Relaxed structures: In3AlSb2As2

Biaxial strain was applied to In3AlSb2As2 in the (0001) plane. Positive strain is tensile. Indices refer to the conventional cell of the ordered crystal (R3m). The atoms and the rest of the lattice relaxed, so that the only stress is the imposed one.

In3AlSb2As2 (R3m), relaxed in BEEF-vdW (VASP):
{"group": "R3m", "cell": {"a": 4.48, "c": 44.087}, "sites": [["Al", "3a", 0, 0, 0.7498], ["As", "3a", 0, 0, 0.4314], ["As", "3a", 0, 0, 0.6933], ["In", "3a", 0, 0, 0.0069], ["In", "3a", 0, 0, 0.2497], ["In", "3a", 0, 0, 0.4927], ["Sb", "3a", 0, 0, 0.1847], ["Sb", "3a", 0, 0, 0.9415]]}

In3AlSb2As2 (R3m), -2.4% biaxial strain in the (0001) plane, relaxed in r2SCAN (our DFT code):
{"group": "R3m", "cell": {"a": 4.295, "c": 43.892}, "sites": [["Al", "3a", 0, 0, 0.2505], ["As", "3a", 0, 0, 0.3064], ["As", "3a", 0, 0, 0.5681], ["In", "3a", 0, 0, 0.5078], ["In", "3a", 0, 0, 0.751], ["In", "3a", 0, 0, 0.9937], ["Sb", "3a", 0, 0, 0.0579], ["Sb", "3a", 0, 0, 0.8147]]}

In3AlSb2As2 (R3m), -2.4% biaxial strain in the (0001) plane, relaxed in PBEsol (our DFT code):
{"group": "R3m", "cell": {"a": 4.278, "c": 43.726}, "sites": [["Al", "3a", 0, 0, 0.7497], ["As", "3a", 0, 0, 0.4318], ["As", "3a", 0, 0, 0.6936], ["In", "3a", 0, 0, 0.0063], ["In", "3a", 0, 0, 0.249], ["In", "3a", 0, 0, 0.4921], ["Sb", "3a", 0, 0, 0.1853], ["Sb", "3a", 0, 0, 0.9422]]}

In3AlSb2As2 (R3m), -2.4% biaxial strain in the (0001) plane, relaxed in BEEF-vdW (VASP):
{"group": "R3m", "cell": {"a": 4.372, "c": 44.681}, "sites": [["Al", "3a", 0, 0, 0.2505], ["As", "3a", 0, 0, 0.3061], ["As", "3a", 0, 0, 0.5683], ["In", "3a", 0, 0, 0.508], ["In", "3a", 0, 0, 0.7509], ["In", "3a", 0, 0, 0.9935], ["Sb", "3a", 0, 0, 0.0578], ["Sb", "3a", 0, 0, 0.8148]]}

In3AlSb2As2 (R3m), -2.4% biaxial strain in the (0001) plane, relaxed in HSE06 (our DFT code):
{"group": "R3m", "cell": {"a": 4.294, "c": 43.826}, "sites": [["Al", "3a", 0, 0, 0.7495], ["As", "3a", 0, 0, 0.432], ["As", "3a", 0, 0, 0.6935], ["In", "3a", 0, 0, 0.0062], ["In", "3a", 0, 0, 0.2491], ["In", "3a", 0, 0, 0.4923], ["Sb", "3a", 0, 0, 0.1853], ["Sb", "3a", 0, 0, 0.942]]}

In3AlSb2As2 (R3m), -1.2% biaxial strain in the (0001) plane, relaxed in r2SCAN (our DFT code):
{"group": "R3m", "cell": {"a": 4.348, "c": 43.587}, "sites": [["Al", "3a", 0, 0, 0.2504], ["As", "3a", 0, 0, 0.3067], ["As", "3a", 0, 0, 0.5682], ["In", "3a", 0, 0, 0.5075], ["In", "3a", 0, 0, 0.7506], ["In", "3a", 0, 0, 0.9935], ["Sb", "3a", 0, 0, 0.0582], ["Sb", "3a", 0, 0, 0.815]]}

In3AlSb2As2 (R3m), -1.2% biaxial strain in the (0001) plane, relaxed in PBEsol (our DFT code):
{"group": "R3m", "cell": {"a": 4.331, "c": 43.394}, "sites": [["Al", "3a", 0, 0, 0.7499], ["As", "3a", 0, 0, 0.4316], ["As", "3a", 0, 0, 0.6933], ["In", "3a", 0, 0, 0.0066], ["In", "3a", 0, 0, 0.2493], ["In", "3a", 0, 0, 0.4924], ["Sb", "3a", 0, 0, 0.1851], ["Sb", "3a", 0, 0, 0.9419]]}

In3AlSb2As2 (R3m), -1.2% biaxial strain in the (0001) plane, relaxed in BEEF-vdW (VASP):
{"group": "R3m", "cell": {"a": 4.426, "c": 44.377}, "sites": [["Al", "3a", 0, 0, 0.2504], ["As", "3a", 0, 0, 0.3064], ["As", "3a", 0, 0, 0.5685], ["In", "3a", 0, 0, 0.5076], ["In", "3a", 0, 0, 0.7506], ["In", "3a", 0, 0, 0.9933], ["Sb", "3a", 0, 0, 0.0582], ["Sb", "3a", 0, 0, 0.8151]]}

In3AlSb2As2 (R3m), -1.2% biaxial strain in the (0001) plane, relaxed in HSE06 (our DFT code):
{"group": "R3m", "cell": {"a": 4.346, "c": 43.525}, "sites": [["Al", "3a", 0, 0, 0.2504], ["As", "3a", 0, 0, 0.3068], ["As", "3a", 0, 0, 0.5681], ["In", "3a", 0, 0, 0.5073], ["In", "3a", 0, 0, 0.7506], ["In", "3a", 0, 0, 0.9935], ["Sb", "3a", 0, 0, 0.0583], ["Sb", "3a", 0, 0, 0.8149]]}

In3AlSb2As2 (R3m), +1.2% biaxial strain in the (0001) plane, relaxed in r2SCAN (our DFT code):
{"group": "R3m", "cell": {"a": 4.454, "c": 43.005}, "sites": [["Al", "3a", 0, 0, 0.2502], ["As", "3a", 0, 0, 0.3072], ["As", "3a", 0, 0, 0.5685], ["In", "3a", 0, 0, 0.5067], ["In", "3a", 0, 0, 0.75], ["In", "3a", 0, 0, 0.993], ["Sb", "3a", 0, 0, 0.0588], ["Sb", "3a", 0, 0, 0.8154]]}

In3AlSb2As2 (R3m), +1.2% biaxial strain in the (0001) plane, relaxed in PBEsol (our DFT code):
{"group": "R3m", "cell": {"a": 4.436, "c": 42.762}, "sites": [["Al", "3a", 0, 0, 0.2499], ["As", "3a", 0, 0, 0.3073], ["As", "3a", 0, 0, 0.5688], ["In", "3a", 0, 0, 0.5069], ["In", "3a", 0, 0, 0.75], ["In", "3a", 0, 0, 0.9929], ["Sb", "3a", 0, 0, 0.0588], ["Sb", "3a", 0, 0, 0.8155]]}

In3AlSb2As2 (R3m), +1.2% biaxial strain in the (0001) plane, relaxed in BEEF-vdW (VASP):
{"group": "R3m", "cell": {"a": 4.533, "c": 43.809}, "sites": [["Al", "3a", 0, 0, 0.2502], ["As", "3a", 0, 0, 0.3069], ["As", "3a", 0, 0, 0.5687], ["In", "3a", 0, 0, 0.507], ["In", "3a", 0, 0, 0.75], ["In", "3a", 0, 0, 0.9929], ["Sb", "3a", 0, 0, 0.0588], ["Sb", "3a", 0, 0, 0.8155]]}

In3AlSb2As2 (R3m), +1.2% biaxial strain in the (0001) plane, relaxed in HSE06 (our DFT code):
{"group": "R3m", "cell": {"a": 4.452, "c": 42.955}, "sites": [["Al", "3a", 0, 0, 0.2502], ["As", "3a", 0, 0, 0.3074], ["As", "3a", 0, 0, 0.5684], ["In", "3a", 0, 0, 0.5066], ["In", "3a", 0, 0, 0.75], ["In", "3a", 0, 0, 0.9931], ["Sb", "3a", 0, 0, 0.0589], ["Sb", "3a", 0, 0, 0.8154]]}

In3AlSb2As2 (R3m), +2.4% biaxial strain in the (0001) plane, relaxed in r2SCAN (our DFT code):
{"group": "R3m", "cell": {"a": 4.507, "c": 42.728}, "sites": [["Al", "3a", 0, 0, 0.2501], ["As", "3a", 0, 0, 0.3075], ["As", "3a", 0, 0, 0.5686], ["In", "3a", 0, 0, 0.5064], ["In", "3a", 0, 0, 0.7497], ["In", "3a", 0, 0, 0.9928], ["Sb", "3a", 0, 0, 0.0591], ["Sb", "3a", 0, 0, 0.8157]]}

In3AlSb2As2 (R3m), +2.4% biaxial strain in the (0001) plane, relaxed in PBEsol (our DFT code):
{"group": "R3m", "cell": {"a": 4.489, "c": 42.459}, "sites": [["Al", "3a", 0, 0, 0.2498], ["As", "3a", 0, 0, 0.3076], ["As", "3a", 0, 0, 0.5689], ["In", "3a", 0, 0, 0.5066], ["In", "3a", 0, 0, 0.7497], ["In", "3a", 0, 0, 0.9927], ["Sb", "3a", 0, 0, 0.0591], ["Sb", "3a", 0, 0, 0.8157]]}

In3AlSb2As2 (R3m), +2.4% biaxial strain in the (0001) plane, relaxed in BEEF-vdW (VASP):
{"group": "R3m", "cell": {"a": 4.587, "c": 43.538}, "sites": [["Al", "3a", 0, 0, 0.2501], ["As", "3a", 0, 0, 0.3072], ["As", "3a", 0, 0, 0.5689], ["In", "3a", 0, 0, 0.5066], ["In", "3a", 0, 0, 0.7497], ["In", "3a", 0, 0, 0.9927], ["Sb", "3a", 0, 0, 0.0591], ["Sb", "3a", 0, 0, 0.8158]]}

In3AlSb2As2 (R3m), +2.4% biaxial strain in the (0001) plane, relaxed in HSE06 (our DFT code):
{"group": "R3m", "cell": {"a": 4.505, "c": 42.685}, "sites": [["Al", "3a", 0, 0, 0.2501], ["As", "3a", 0, 0, 0.3076], ["As", "3a", 0, 0, 0.5685], ["In", "3a", 0, 0, 0.5063], ["In", "3a", 0, 0, 0.7497], ["In", "3a", 0, 0, 0.993], ["Sb", "3a", 0, 0, 0.0592], ["Sb", "3a", 0, 0, 0.8157]]}

In3AlSb2As2 (R3m), +2.4% biaxial strain in the (0001) plane, other dimensions held, relaxed in r2SCAN (our DFT code):
{"group": "R3m", "cell": {"a": 4.507, "c": 43.292}, "sites": [["Al", "3a", 0, 0, 0.2503], ["As", "3a", 0, 0, 0.3073], ["As", "3a", 0, 0, 0.5683], ["In", "3a", 0, 0, 0.5065], ["In", "3a", 0, 0, 0.7499], ["In", "3a", 0, 0, 0.9931], ["Sb", "3a", 0, 0, 0.059], ["Sb", "3a", 0, 0, 0.8155]]}

In3AlSb2As2 (R3m), +2.4% biaxial strain in the (0001) plane, other dimensions held, relaxed in PBEsol (our DFT code):
{"group": "R3m", "cell": {"a": 4.489, "c": 43.073}, "sites": [["Al", "3a", 0, 0, 0.25], ["As", "3a", 0, 0, 0.3074], ["As", "3a", 0, 0, 0.5686], ["In", "3a", 0, 0, 0.5067], ["In", "3a", 0, 0, 0.7499], ["In", "3a", 0, 0, 0.993], ["Sb", "3a", 0, 0, 0.059], ["Sb", "3a", 0, 0, 0.8155]]}

In3AlSb2As2 (R3m), +2.4% biaxial strain in the (0001) plane, other dimensions held, relaxed in BEEF-vdW (VASP):
{"group": "R3m", "cell": {"a": 4.587, "c": 44.088}, "sites": [["Al", "3a", 0, 0, 0.2502], ["As", "3a", 0, 0, 0.307], ["As", "3a", 0, 0, 0.5686], ["In", "3a", 0, 0, 0.5068], ["In", "3a", 0, 0, 0.7499], ["In", "3a", 0, 0, 0.9929], ["Sb", "3a", 0, 0, 0.059], ["Sb", "3a", 0, 0, 0.8156]]}

In3AlSb2As2 (R3m), +2.4% biaxial strain in the (0001) plane, other dimensions held, relaxed in HSE06 (our DFT code):
{"group": "R3m", "cell": {"a": 4.505, "c": 43.235}, "sites": [["Al", "3a", 0, 0, 0.2503], ["As", "3a", 0, 0, 0.3075], ["As", "3a", 0, 0, 0.5682], ["In", "3a", 0, 0, 0.5064], ["In", "3a", 0, 0, 0.7499], ["In", "3a", 0, 0, 0.9932], ["Sb", "3a", 0, 0, 0.0591], ["Sb", "3a", 0, 0, 0.8155]]}
